Relaxed structures: Cs2CuF4

In Cs2CuF4, every Cu atom was replaced by Ca, Pd or Hg. Each began in the structure of Cs2CuF4, and the atoms and the lattice relaxed within its symmetry.

Cs2CuF4 (I4/mmm), spin-polarized, unstable to distortion according to a learned potential, relaxed in PBEsol (GPAW):
{"group": "I4/mmm", "cell": {"a": 4.268, "c": 14.182}, "sites": [["Cs", "4e", 0, 0, 0.3549], ["Cu", "2a", 0, 0, 0], ["F", "4c", 0, 0.5, 0], ["F", "4e", 0, 0, 0.1365]]}

Cs2CuF4 (I4/mmm), spin-polarized, unstable to distortion according to a learned potential, relaxed in LDA (SIESTA):
{"group": "I4/mmm", "cell": {"a": 4.15, "c": 13.865}, "sites": [["Cs", "4e", 0, 0, 0.353], ["Cu", "2a", 0, 0, 0], ["F", "4c", 0, 0.5, 0], ["F", "4e", 0, 0, 0.139]]}

Cs2CaF4 (I4/mmm), relaxed in PBEsol (GPAW):
{"group": "I4/mmm", "cell": {"a": 4.473, "c": 14.708}, "sites": [["Ca", "2a", 0, 0, 0], ["Cs", "4e", 0, 0, 0.3512], ["F", "4c", 0, 0.5, 0], ["F", "4e", 0, 0, 0.1528]]}

Cs2CaF4 (I4/mmm), relaxed in LDA (SIESTA):
{"group": "I4/mmm", "cell": {"a": 4.372, "c": 14.299}, "sites": [["Ca", "2a", 0, 0, 0], ["Cs", "4e", 0, 0, 0.3518], ["F", "4c", 0, 0.5, 0], ["F", "4e", 0, 0, 0.1545]]}

Cs2PdF4 (I4/mmm), unstable to distortion according to a learned potential, relaxed in PBEsol (GPAW):
{"group": "I4/mmm", "cell": {"a": 4.426, "c": 14.162}, "sites": [["Cs", "4e", 0, 0, 0.3575], ["F", "4c", 0, 0.5, 0], ["F", "4e", 0, 0, 0.1459], ["Pd", "2a", 0, 0, 0]]}

Cs2PdF4 (I4/mmm), unstable to distortion according to a learned potential, relaxed in LDA (SIESTA):
{"group": "I4/mmm", "cell": {"a": 4.31, "c": 13.833}, "sites": [["Cs", "4e", 0, 0, 0.3561], ["F", "4c", 0, 0.5, 0], ["F", "4e", 0, 0, 0.1482], ["Pd", "2a", 0, 0, 0]]}

Cs2HgF4 (I4/mmm), relaxed in PBEsol (GPAW):
{"group": "I4/mmm", "cell": {"a": 4.647, "c": 14.339}, "sites": [["Cs", "4e", 0, 0, 0.3577], ["F", "4c", 0, 0.5, 0], ["F", "4e", 0, 0, 0.1564], ["Hg", "2a", 0, 0, 0]]}

Cs2HgF4 (I4/mmm), relaxed in LDA (SIESTA):
{"group": "I4/mmm", "cell": {"a": 4.512, "c": 14.021}, "sites": [["Cs", "4e", 0, 0, 0.3574], ["F", "4c", 0, 0.5, 0], ["F", "4e", 0, 0, 0.1595], ["Hg", "2a", 0, 0, 0]]}

Cs2PdF4 (I4/mmm), held on the lattice of Cs2CuF4, relaxed in PBEsol (GPAW):
{"group": "I4/mmm", "cell": {"a": 4.268, "c": 14.182}, "sites": [["Cs", "4e", 0, 0, 0.3537], ["F", "4c", 0, 0.5, 0], ["F", "4e", 0, 0, 0.1487], ["Pd", "2a", 0, 0, 0]]}

Cs2PdF4 (I4/mmm), held on the lattice of Cs2CuF4, relaxed in LDA (SIESTA):
{"group": "I4/mmm", "cell": {"a": 4.15, "c": 13.865}, "sites": [["Cs", "4e", 0, 0, 0.3528], ["F", "4c", 0, 0.5, 0], ["F", "4e", 0, 0, 0.1509], ["Pd", "2a", 0, 0, 0]]}
